Crystal record: SrFe2Mn2O8 (R-3)

The starting structure is that of BaNi2V2O8 (R-3), with Ni replaced by Mn, Ba replaced by Sr, and V replaced by Fe.

VASP relaxed the atoms and the lattice in PBE+U, with PBE PAW potentials (O, Mn_pv, Fe_pv, Sr_sv), a 520 eV cutoff, Gaussian smearing of 0.05 eV, U = 3.9 eV on Mn d, U = 5.3 eV on Fe d and 6×6×6 k-points along the computed cell's own vectors. r2SCAN was run once at that geometry, with no U, from the same starting spins. The spins are collinear and spin–orbit coupling is left out, so no moment has an orbital part. An atom's moment is the part within a sphere round it, so the atoms' moments needn't add up to the cell's. In a test, such moments on V to Ni lay typically 0.2 to 0.4 μB from measured ordered moments. In a test, a search of spin orders like the one below ended with antiparallel spins for three in four known antiferromagnets, and with parallel ones for seven in eight ferromagnets.

Computing times, on virtual CPUs of a shared server
Method | k-points | Work | Runs | Total CPU time
PBE+U (VASP) | 6×6×6 | 1 cell of 13 atoms, relaxed | 11 | 3.6 h
r2SCAN (VASP) | 6×6×6 | 1 cell of 13 atoms, fixed geometry | 1 | 28 min
A total includes any relaxation, mostly from another method's geometry, and further runs for band edges, spin states, other properties or references, whose cells and meshes can differ.

A machine-learned potential finds that the relaxed structure, once disturbed, distorts and gains about 7 meV per atom or more. The PBE+U formation energy is against the pure elements, each relaxed by the same method but with no U on Mn or Fe. It includes the fitted corrections of Wang et al. (2021) that the Materials Project uses: −0.687 eV for each O, −1.668 eV for each Mn and −2.256 eV for each Fe. In a test on known compounds, such values lay typically 0.05 eV per atom from measured enthalpies, and over 0.18 in one case of ten. It doesn't show whether the crystal is stable against other compounds.

The crystal is trigonal (R-3). Its 13-atom cell in fractional coordinates:
a, b, c = 4.928, 4.928, 8.899 Å; α, β, γ = 90°, 106.07°, 120°
O 0.715 0.3575 0.0725
O 0.285 0.6425 0.9275
O 0.9179 0.0932 0.3707
O 0.546 0.4528 0.3707
O 0.2775 0.8247 0.3707
O 0.0821 0.9068 0.6293
O 0.454 0.5472 0.6293
O 0.7225 0.1753 0.6293
Mn 0.6639 0.832 0.4959
Mn 0.3361 0.168 0.5041
Fe 0.8543 0.4271 0.2814
Fe 0.1457 0.5729 0.7186
Sr 0 0 0

Spin moments in μB, in the same order of atoms:
PBE+U: −0.31 0.31 −0.04 −0.04 −0.04 0.04 0.04 0.04 3.03 −3.03 −4.13 4.13 0.00
r2SCAN: −0.39 0.39 −0.06 −0.06 −0.06 0.06 0.06 0.06 2.81 −2.81 −3.88 3.88 0.00

Property | Method and value
Net spin moment of the 13-atom cell | PBE+U gives 0.00 μB, r2SCAN gives 0.00 μB
Formation energy | PBE+U gives −1.907 eV/atom
Volume | PBE+U gives 13.64 Å³ per atom

In PBE+U the state given has antiparallel spins that cancel, and a gap at the computed k-points. Its spins started with sizes of 5 μB on Mn and 5 μB on Fe. The crystal was first relaxed from a start with parallel spins, and two other patterns of signs were then tried at that geometry. The lower lay 11 meV per atom of Fe or Mn below the first state, so it was relaxed in its turn and is the one given. The first had parallel spins, with a net moment of 16.00 μB for this cell. An order that wasn't tried may lie lower. The relaxation kept the symmetry of the atoms and their starting spins. Any distortions of under 0.02 Å were then averaged out.